Computed properties of PdNi2Ga (P4/mmm)

PdNi2Ga was derived from PdNi2Al (P4/mmm) by replacing Al by Ga.

Method
The geometry is from r2SCAN (our DFT code, 500 eV cutoff) under symmetry constraints. Single-point runs followed with AM05+SOC (VASP). Values from the hybrid HSE06 (our DFT code) and PBEsol (our DFT code) follow a separate relaxation.

Computing times, on virtual CPUs of a shared AMD EPYC server
Method | k-points | One run
r2SCAN (our DFT code) | 11×11×10 | 76 s on 1 CPU
PBEsol (our DFT code) | 11×11×10 | 39 s on 1 CPU
AM05+SOC (VASP) | 11×11×10 | not given
r2SCAN+rVV10 (our DFT code) | 11×11×10 | 42 s on 1 CPU
rMS-RPBEl (VASP) | 11×11×10 | not given
HSE06 (our DFT code) | 9×9×8 | 1.9 min on 6 CPUs
HSE03 (our DFT code) | 9×9×8 | 1.8 min on 6 CPUs
PBEsol+DMFT (w2dynamics) | 16×16×16 | not given
One run is the wall time to compute the 4-atom cell from scratch, at fixed geometry with those k-points, plus any analysis of its bands, orbitals and charges, which differs between methods. DMFT's k-points and times are for primitive cells, which can have fewer atoms, and one run covers its bands and all the iterations of its loop.

r2SCAN tends to overstate a metal's moments. The Fermi velocity is from interpolated bands, which at times puts it 10 to 20% too low. HSE06 tends to make a metal's bands too wide and its moments too large, so a GGA is often nearer to measurement. The density of states is a broadened average over interpolated bands, and can be 20% or more from the value at the Fermi level itself. The spins were started parallel, and another order may lie lower.

Structure
The crystal is tetragonal (P4/mmm). Its primitive cell in extended XYZ format, in Å:
4
Lattice="0 2.5803 -2.5803 0 2.5803 2.5803 3.7105 0 0" pbc="T T T"
Ga 0 2.58 0
Ni 1.855 1.29 1.29
Ni 1.855 1.29 -1.29
Pd 0 0 0

Stability
At 0 K, r2SCAN finds no imaginary vibration at the zone centre.

Properties
Property | r2SCAN | HSE06 | PBEsol | AM05+SOC
Formation energy (eV/atom) | −0.298 | −0.463 | −0.335 | n/a
Spin moment per atom (μB) | 0.23 | 0.32 | 0.18 | 0.18
Volume per atom (Å³) | 12.35 | 12.91 | 12.19 | n/a
Bulk modulus (GPa) | n/a | n/a | 198 | n/a
Density of states at E_F (states/eV per atom) | 0.61 | 0.24 | 0.91 | 0.97
Shear modulus (GPa) | n/a | n/a | 76 | n/a
Debye temperature from elasticity (K) | n/a | n/a | 399 | n/a
Highest phonon at Γ (cm⁻¹) | 265 | 243 | 267 | n/a
Mean Fermi velocity (10⁵ m/s) | 3.1 | n/a | 2.5 | n/a

It has no band gap in r2SCAN, and the states at the Fermi level are mainly Ni d. It has none in HSE06 or HSE03 either. Dynamical mean-field theory (PBEsol+DMFT in w2dynamics; U = 8.5 eV and J = 0.93 eV on Ni d; U = 5.1 eV and J = 0.7 eV on Pd d) describes the paramagnet at 600 K. Such results depend on U and J. The paramagnet is a Fermi liquid. It has a mass enhancement of 2.0 and no large unscreened d moment.